Relaxed structures: CdGeAs2

In CdGeAs2, one Cd atom in 8 was replaced by Gd or Er. All runs used one cell of 32 atoms, in which the atoms and the lattice relaxed.

Gd substituting for Cd in CdGeAs2 (I-42d), 1 in 8, spin-polarized, relaxed in PBEsol (VASP):
{"group": "I-4", "cell": {"a": 8.522, "c": 22.574}, "sites": [["As", "8g", 0.0081, 0.7356, 0.4387], ["As", "8g", 0.011, 0.2379, 0.1878], ["As", "8g", 0.0123, 0.738, 0.9373], ["As", "8g", 0.0201, 0.2256, 0.684], ["Cd", "2a", 0, 0, 0], ["Cd", "2b", 0, 0, 0.5], ["Cd", "2c", 0, 0.5, 0.25], ["Cd", "8g", 0.2488, 0.2509, 0.8745], ["Gd", "2d", 0, 0.5, 0.75], ["Ge", "4e", 0, 0, 0.2496], ["Ge", "4f", 0, 0.5, 0.501], ["Ge", "8g", 0.2427, 0.2536, 0.1225]]}
